Cubic ZrAu3C from first principles

This crystal was built from ZrRu3C (Pm-3m) by replacing Ru by Au.

Method
The geometry is from PBE (VASP, 520 eV cutoff) under symmetry constraints. Values from PBEsol+SOC (our DFT code) and the machine-learned potential PET-OMat-S follow a separate relaxation.

Computing times, on virtual CPUs of a shared Intel Xeon (Granite Rapids) server
Method | k-points | One run
PBE (VASP) | 9×9×9 | not given
PBEsol+SOC (our DFT code) | 9×9×9 | 76 s on 1 CPU
r2SCAN (our DFT code) | 9×9×9 | 9.9 s on 1 CPU
PET-OMat-S | n/a | under 1 s on 1 CPU
One run is the wall time to compute the 5-atom cell from scratch, at fixed geometry with those k-points, plus any analysis of its bands, orbitals and charges, which differs between methods.

A machine-learned potential finds that this structure, once disturbed, distorts and gains at least 447 meV per atom. The density of states is a broadened average over interpolated bands, and can be 20% or more from the value at the Fermi level itself. The formation energy's elemental references include diamond-cubic C.

Structure
Cubic, Pm-3m (No. 221), with a = 4.395 Å
C 1b (1/2, 1/2, 1/2)
Zr 1a (0, 0, 0)
Au 3c (0, 1/2, 1/2)

Properties
Property | Method and value
Formation energy (eV/atom) | PBE gives 0.556, PBEsol+SOC gives 0.522, PET-OMat-S gives 0.537
Volume per atom (Å³) | PBE gives 16.97, PBEsol+SOC gives 16.20, PET-OMat-S gives 16.83
Bulk modulus (GPa) | PBEsol+SOC gives 174
Density of states at E_F (states/eV per atom) | PBE gives 1.09, PBEsol+SOC gives 1.00
Shear modulus (GPa) | PBEsol+SOC gives 18
Debye temperature from elasticity (K) | PBEsol+SOC gives 151
Highest phonon at Γ (cm⁻¹) | PBE gives 246, PET-OMat-S gives 276

It has no band gap in PBE.

Stability
At 0 K, PBE finds it unstable, with imaginary vibration at the zone centre (down to 86i cm⁻¹). In PBE it is unstable against its elements.